Hf5Nb (Pmm2)

Hf5Nb was modelled from Ti5Nb (Pmm2; itself made from Ti by substitution) by replacing Ti by Hf.

PBEsol: plane-wave DFT (VASP), gave the structure
PET-OMAD-S: machine-learned potential, relaxed for itself

Computing times, on virtual CPUs of a shared server
Method | k-points | One run
PBEsol (VASP) | 13×8×5 | 3.9 min on 1 CPU
PET-OMAD-S | n/a | under 1 s on 1 CPU
One run is the wall time to compute the 6-atom cell from scratch, at fixed geometry with those k-points, plus any analysis of its bands, orbitals and charges, which differs between methods.

The density of states is a broadened average over interpolated bands, and can be 20% or more from the value at the Fermi level itself.

data_Hf5Nb
_symmetry_space_group_name_H-M 'Pmm2'
_symmetry_Int_Tables_number 25
_cell_length_a 3.026
_cell_length_b 4.867
_cell_length_c 8.445
_cell_angle_alpha 90
_cell_angle_beta 90
_cell_angle_gamma 90
loop_
_atom_site_label
_atom_site_fract_x
_atom_site_fract_y
_atom_site_fract_z
Hf1 0 0 0.9979
Hf2 0.5 0.5 0.8299
Hf3 0 0.5 0.5013
Hf4 0.5 0 0.338
Hf5 0.5 0.5 0.1672
Nb1 0.5 0 0.6656

At 0 K, PET-OMAD-S finds it unstable, with imaginary vibration at the zone centre (down to 87i cm⁻¹). In PBEsol it is unstable against its elements.

Method | Formation energy (eV/atom) | Volume per atom (Å³) | Density of states at E_F (states/eV per atom)
PBEsol | 0.065 | 20.73 | 0.89
PET-OMAD-S | 0.067 | 20.86 | n/a

It has no band gap in PBEsol, and the states at the Fermi level are mainly Hf d.